Relaxed structures from a DFT study of Ga on Ge's site in Ge (Fd-3m)

They can include metastable forms and reference structures, such as a clean host or a free molecule. Learned potentials proposed many of the starting structures, and made any amorphous part.

A periodic cell (GaGe53, charge -1), relaxed in r2SCAN:
54
Lattice="8.5147 -8.5147 0 8.5147 0 8.5147 0 -8.5147 8.5147" pbc="T T T"
Ge 7.82 -6.393 2.094
Ge 4.968 -3.547 2.122
Ge 2.12 -0.698 2.094
Ge 9.252 -10.632 3.541
Ge 6.396 -7.774 3.539
Ge 3.549 -4.963 3.56
Ge 7.809 -9.218 4.94
Ge 10.641 -6.389 4.943
Ge 4.963 -6.397 4.965
Ge 2.116 -3.55 4.966
Ge 7.817 -3.544 4.966
Ge 4.97 -0.697 4.967
Ge 9.244 -13.489 6.398
Ge 6.392 -10.636 6.377
Ge 12.069 -10.649 6.388
Ge 3.542 -7.786 6.397
Ge 9.224 -7.803 6.385
Ge 6.379 -4.96 6.388
Ge 7.801 -12.068 7.791
Ge 4.96 -9.228 7.792
Ge 10.645 -9.226 7.798
Ge 2.096 -6.419 7.82
Ge 7.802 -6.383 7.798
Ge 13.49 -6.382 7.793
Ge 4.966 -3.548 7.818
Ge 10.649 -3.541 7.793
Ge 7.839 -0.678 7.818
Ga 9.225 -16.32 9.245
Ge 6.387 -13.48 9.241
Ge 12.049 -13.496 9.198
Ge 3.551 -10.644 9.241
Ge 9.223 -10.649 9.226
Ge 14.915 -10.628 9.197
Ge 6.38 -7.806 9.226
Ge 12.069 -7.802 9.226
Ge 9.226 -4.959 9.227
Ge 10.643 -12.078 10.634
Ge 7.806 -9.223 10.64
Ge 13.5 -9.22 10.633
Ge 4.95 -6.387 10.634
Ge 10.644 -6.385 10.641
Ge 7.807 -3.529 10.634
Ge 14.904 -13.482 12.05
Ge 12.063 -10.639 12.05
Ge 12.055 -16.345 12.057
Ge 9.201 -13.488 12.058
Ge 6.386 -10.643 12.075
Ge 9.225 -7.804 12.076
Ge 13.483 -12.061 13.464
Ge 10.65 -9.229 13.484
Ge 7.8 -6.38 13.485
Ge 14.91 -16.337 14.914
Ge 12.061 -13.485 14.893
Ge 9.209 -10.636 14.913

A periodic cell (GaGe127, charge -1), relaxed in r2SCAN:
128
Lattice="11.353 -11.353 0 11.353 0 11.353 0 -11.353 11.353" pbc="T T T"
Ge 10.66 -9.241 2.113
Ge 7.804 -6.385 2.123
Ge 4.968 -3.55 2.124
Ge 2.113 -0.694 2.111
Ge 12.083 -13.477 3.542
Ge 9.227 -10.621 3.543
Ge 6.385 -7.804 3.545
Ge 3.549 -4.968 3.545
Ge 10.642 -12.063 4.953
Ge 7.804 -9.225 4.968
Ge 13.484 -9.222 4.954
Ge 4.967 -6.388 4.967
Ge 10.646 -6.383 4.968
Ge 2.128 -3.549 4.966
Ge 7.806 -3.547 4.968
Ge 4.969 -0.708 4.967
Ge 12.068 -16.318 6.383
Ge 9.227 -13.479 6.38
Ge 14.9 -13.481 6.385
Ge 6.387 -10.637 6.383
Ge 12.063 -10.643 6.373
Ge 3.545 -7.806 6.386
Ge 9.225 -7.804 6.386
Ge 6.384 -4.966 6.389
Ge 10.644 -14.903 7.801
Ge 7.804 -12.063 7.801
Ge 13.479 -12.06 7.802
Ge 4.968 -9.229 7.803
Ge 10.647 -9.229 7.802
Ge 16.323 -9.224 7.802
Ge 2.123 -6.386 7.804
Ge 7.806 -6.389 7.808
Ge 13.483 -6.385 7.801
Ge 4.964 -3.546 7.81
Ge 10.649 -3.549 7.803
Ge 7.805 -0.705 7.804
Ge 12.083 -19.164 9.23
Ge 9.226 -16.321 9.223
Ge 14.897 -16.32 9.224
Ge 6.383 -13.479 9.223
Ge 12.062 -13.482 9.22
Ge 17.739 -13.478 9.224
Ge 3.543 -10.623 9.227
Ge 9.224 -10.644 9.22
Ge 14.901 -10.642 9.219
Ge 6.385 -7.808 9.225
Ge 12.063 -7.805 9.219
Ge 9.227 -4.967 9.223
Ge 10.641 -17.751 10.641
Ge 7.804 -14.902 10.642
Ge 13.477 -14.903 10.645
Ge 4.956 -12.065 10.641
Ge 10.645 -12.062 10.643
Ge 16.321 -12.058 10.644
Ge 7.804 -9.23 10.645
Ge 13.483 -9.224 10.642
Ge 19.17 -9.222 10.64
Ge 4.968 -6.385 10.646
Ge 10.649 -6.386 10.644
Ge 16.322 -6.385 10.641
Ge 7.804 -3.55 10.644
Ge 13.484 -3.538 10.641
Ge 2.111 -9.245 10.663
Ge 10.664 -0.692 10.664
Ge 14.896 -19.162 12.04
Ge 20.58 -13.477 12.038
Ga 12.062 -21.996 12.068
Ge 9.228 -19.162 12.081
Ge 6.386 -16.319 12.064
Ge 12.061 -16.33 12.06
Ge 17.739 -16.319 12.055
Ge 3.543 -13.477 12.08
Ge 9.223 -13.482 12.061
Ge 14.901 -13.482 12.057
Ge 6.375 -10.643 12.06
Ge 12.063 -10.641 12.062
Ge 17.749 -10.643 12.059
Ge 9.224 -7.805 12.058
Ge 14.902 -7.803 12.061
Ge 12.062 -4.956 12.06
Ge 13.482 -17.751 13.481
Ge 10.645 -14.905 13.478
Ge 16.321 -14.901 13.479
Ge 7.802 -12.061 13.477
Ge 13.485 -12.062 13.481
Ge 19.171 -12.063 13.481
Ge 4.954 -9.225 13.481
Ge 10.643 -9.223 13.482
Ge 16.324 -9.226 13.475
Ge 7.805 -6.386 13.479
Ge 13.481 -6.383 13.476
Ge 10.643 -3.535 13.481
Ge 14.896 -22.017 14.895
Ge 12.041 -19.16 14.896
Ge 17.738 -19.162 14.894
Ge 9.222 -16.319 14.899
Ge 14.897 -16.321 14.895
Ge 20.581 -16.318 14.894
Ge 6.386 -13.482 14.898
Ge 12.061 -13.481 14.898
Ge 17.741 -13.478 14.895
Ge 9.223 -10.646 14.899
Ge 14.903 -10.639 14.899
Ge 12.065 -7.803 14.898
Ge 16.321 -17.74 16.314
Ge 13.483 -14.899 16.319
Ge 19.16 -14.9 16.315
Ge 10.648 -12.059 16.323
Ge 16.323 -12.061 16.319
Ge 7.805 -9.225 16.319
Ge 13.479 -9.228 16.323
Ge 10.645 -6.384 16.319
Ge 17.738 -22.001 17.736
Ge 14.9 -19.159 17.733
Ge 20.582 -19.161 17.738
Ge 12.06 -16.318 17.736
Ge 17.74 -16.32 17.732
Ge 9.225 -13.48 17.738
Ge 14.899 -13.476 17.738
Ge 12.062 -10.643 17.75
Ge 19.16 -17.74 19.153
Ge 16.321 -14.901 19.153
Ge 13.483 -12.065 19.171
Ge 10.642 -9.224 19.172
Ge 20.583 -22.017 20.583
Ge 17.742 -19.158 20.575
Ge 14.9 -16.317 20.575
Ge 12.042 -13.477 20.582

A periodic cell (GaGe53, charge -1), relaxed in HSE06:
54
Lattice="8.5147 -8.5147 0 8.5147 0 8.5147 0 -8.5147 8.5147" pbc="T T T"
Ge 7.82 -6.393 2.094
Ge 4.968 -3.547 2.122
Ge 2.12 -0.698 2.094
Ge 9.252 -10.632 3.541
Ge 6.396 -7.774 3.539
Ge 3.549 -4.963 3.56
Ge 7.809 -9.218 4.94
Ge 10.641 -6.389 4.943
Ge 4.963 -6.397 4.965
Ge 2.116 -3.55 4.966
Ge 7.817 -3.544 4.966
Ge 4.97 -0.697 4.967
Ge 9.244 -13.489 6.398
Ge 6.392 -10.636 6.377
Ge 12.069 -10.649 6.388
Ge 3.542 -7.786 6.397
Ge 9.224 -7.803 6.385
Ge 6.379 -4.96 6.388
Ge 7.801 -12.068 7.791
Ge 4.96 -9.228 7.792
Ge 10.645 -9.226 7.798
Ge 2.096 -6.419 7.82
Ge 7.802 -6.383 7.798
Ge 13.49 -6.382 7.793
Ge 4.966 -3.548 7.818
Ge 10.649 -3.541 7.793
Ge 7.839 -0.678 7.818
Ga 9.225 -16.32 9.245
Ge 6.387 -13.48 9.241
Ge 12.049 -13.496 9.198
Ge 3.551 -10.644 9.241
Ge 9.223 -10.649 9.226
Ge 14.915 -10.628 9.197
Ge 6.38 -7.806 9.226
Ge 12.069 -7.802 9.226
Ge 9.226 -4.959 9.227
Ge 10.643 -12.078 10.634
Ge 7.806 -9.223 10.64
Ge 13.5 -9.22 10.633
Ge 4.95 -6.387 10.634
Ge 10.644 -6.385 10.641
Ge 7.807 -3.529 10.634
Ge 14.904 -13.482 12.05
Ge 12.063 -10.639 12.05
Ge 12.055 -16.345 12.057
Ge 9.201 -13.488 12.058
Ge 6.386 -10.643 12.075
Ge 9.225 -7.804 12.076
Ge 13.483 -12.061 13.464
Ge 10.65 -9.229 13.484
Ge 7.8 -6.38 13.485
Ge 14.91 -16.337 14.914
Ge 12.061 -13.485 14.893
Ge 9.209 -10.636 14.913

A periodic cell (GaGe53, net moment 1 μB), relaxed in HSE06:
54
Lattice="8.5147 -8.5147 0 8.5147 0 8.5147 0 -8.5147 8.5147" pbc="T T T"
Ge 7.812 -6.385 2.115
Ge 4.963 -3.54 2.132
Ge 2.115 -0.69 2.116
Ge 9.244 -10.633 3.536
Ge 6.39 -7.776 3.535
Ge 3.544 -4.962 3.549
Ge 7.806 -9.217 4.95
Ge 4.959 -6.391 4.972
Ge 10.641 -6.382 4.954
Ge 2.115 -3.548 4.973
Ge 7.811 -3.537 4.973
Ge 4.969 -0.695 4.974
Ge 9.239 -13.485 6.391
Ge 6.387 -10.633 6.373
Ge 12.067 -10.646 6.38
Ge 3.535 -7.78 6.391
Ge 9.222 -7.799 6.377
Ge 6.377 -4.956 6.38
Ge 7.802 -12.062 7.798
Ge 4.957 -9.219 7.798
Ge 10.644 -9.221 7.801
Ge 2.094 -6.411 7.832
Ge 7.801 -6.379 7.801
Ge 13.487 -6.378 7.8
Ge 4.964 -3.544 7.823
Ge 10.643 -3.535 7.8
Ge 7.832 -0.674 7.829
Ga 9.219 -16.313 9.236
Ge 6.386 -13.476 9.23
Ge 12.048 -13.489 9.194
Ge 3.542 -10.632 9.229
Ge 9.223 -10.642 9.219
Ge 14.911 -10.626 9.192
Ge 6.379 -7.799 9.219
Ge 12.065 -7.799 9.219
Ge 9.222 -4.957 9.219
Ge 10.642 -12.07 10.638
Ge 7.805 -9.217 10.642
Ge 13.495 -9.217 10.637
Ge 4.952 -6.381 10.64
Ge 10.639 -6.383 10.643
Ge 7.803 -3.529 10.638
Ge 14.901 -13.477 12.046
Ge 12.06 -10.634 12.046
Ge 12.058 -16.335 12.053
Ge 9.204 -13.479 12.054
Ge 6.386 -10.635 12.064
Ge 9.223 -7.8 12.069
Ge 13.48 -12.056 13.471
Ge 10.646 -9.224 13.49
Ge 7.798 -6.376 13.489
Ge 14.907 -16.331 14.905
Ge 12.059 -13.477 14.89
Ge 9.205 -10.629 14.906

A periodic cell (GaGe53, charge -1), relaxed in DD-RSH-CAM:
54
Lattice="8.5147 -8.5147 0 8.5147 0 8.5147 0 -8.5147 8.5147" pbc="T T T"
Ge 7.813 -6.388 2.104
Ge 4.967 -3.547 2.123
Ge 2.126 -0.704 2.105
Ge 9.25 -10.638 3.545
Ge 6.393 -7.777 3.544
Ge 3.549 -4.965 3.558
Ge 7.809 -9.219 4.942
Ge 10.641 -6.388 4.944
Ge 4.963 -6.394 4.966
Ge 2.12 -3.551 4.966
Ge 7.813 -3.543 4.966
Ge 4.971 -0.701 4.966
Ge 9.241 -13.486 6.395
Ge 6.392 -10.637 6.378
Ge 12.067 -10.647 6.389
Ge 3.542 -7.787 6.395
Ge 9.225 -7.804 6.384
Ge 6.381 -4.962 6.389
Ge 7.802 -12.067 7.792
Ge 4.961 -9.228 7.792
Ge 10.645 -9.224 7.799
Ge 2.103 -6.41 7.813
Ge 7.804 -6.384 7.799
Ge 13.49 -6.381 7.793
Ge 4.966 -3.547 7.814
Ge 10.649 -3.542 7.793
Ge 7.83 -0.685 7.809
Ga 9.224 -16.321 9.245
Ge 6.385 -13.478 9.241
Ge 12.052 -13.492 9.2
Ge 3.551 -10.645 9.241
Ge 9.223 -10.648 9.226
Ge 14.913 -10.631 9.199
Ge 6.381 -7.806 9.226
Ge 12.069 -7.801 9.226
Ge 9.227 -4.96 9.226
Ge 10.643 -12.075 10.634
Ge 7.806 -9.223 10.639
Ge 13.498 -9.22 10.633
Ge 4.953 -6.387 10.634
Ge 10.643 -6.385 10.639
Ge 7.808 -3.532 10.633
Ge 12.059 -16.343 12.061
Ge 9.201 -13.483 12.062
Ge 14.904 -13.481 12.052
Ge 6.386 -10.643 12.072
Ge 12.063 -10.639 12.051
Ge 9.225 -7.804 12.073
Ge 13.483 -12.061 13.465
Ge 10.649 -9.228 13.481
Ge 7.801 -6.381 13.481
Ge 14.906 -16.335 14.909
Ge 12.061 -13.484 14.894
Ge 9.21 -10.638 14.909

A periodic cell (GaGe53, net moment 1 μB), relaxed in DD-RSH-CAM:
54
Lattice="8.5147 -8.5147 0 8.5147 0 8.5147 0 -8.5147 8.5147" pbc="T T T"
Ge 7.807 -6.38 2.126
Ge 4.964 -3.541 2.133
Ge 2.124 -0.7 2.127
Ge 9.242 -10.636 3.541
Ge 6.385 -7.778 3.54
Ge 3.544 -4.963 3.547
Ge 7.804 -9.216 4.953
Ge 4.959 -6.387 4.972
Ge 10.641 -6.38 4.956
Ge 2.12 -3.548 4.972
Ge 7.807 -3.537 4.973
Ge 4.969 -0.699 4.973
Ge 9.238 -13.481 6.388
Ge 6.386 -10.634 6.375
Ge 12.064 -10.643 6.382
Ge 3.539 -7.783 6.387
Ge 9.223 -7.799 6.377
Ge 6.379 -4.958 6.382
Ge 7.802 -12.06 7.799
Ge 4.96 -9.218 7.799
Ge 10.642 -9.219 7.802
Ge 2.104 -6.403 7.823
Ge 7.802 -6.38 7.802
Ge 13.485 -6.379 7.8
Ge 4.964 -3.544 7.818
Ge 10.641 -3.537 7.8
Ge 7.824 -0.683 7.82
Ga 9.22 -16.315 9.233
Ge 6.384 -13.475 9.226
Ge 12.051 -13.484 9.196
Ge 3.545 -10.636 9.226
Ge 9.223 -10.642 9.22
Ge 14.907 -10.629 9.194
Ge 6.38 -7.799 9.221
Ge 12.065 -7.8 9.22
Ge 9.221 -4.958 9.22
Ge 10.643 -12.067 10.64
Ge 7.805 -9.217 10.64
Ge 13.493 -9.218 10.639
Ge 4.953 -6.379 10.639
Ge 10.64 -6.383 10.64
Ge 7.803 -3.53 10.638
Ge 14.901 -13.476 12.049
Ge 12.061 -10.635 12.049
Ge 12.06 -16.332 12.057
Ge 9.205 -13.475 12.057
Ge 6.386 -10.636 12.061
Ge 9.222 -7.799 12.065
Ge 13.481 -12.056 13.471
Ge 10.645 -9.222 13.486
Ge 7.8 -6.377 13.487
Ge 14.904 -16.33 14.901
Ge 12.06 -13.475 14.891
Ge 9.207 -10.633 14.901
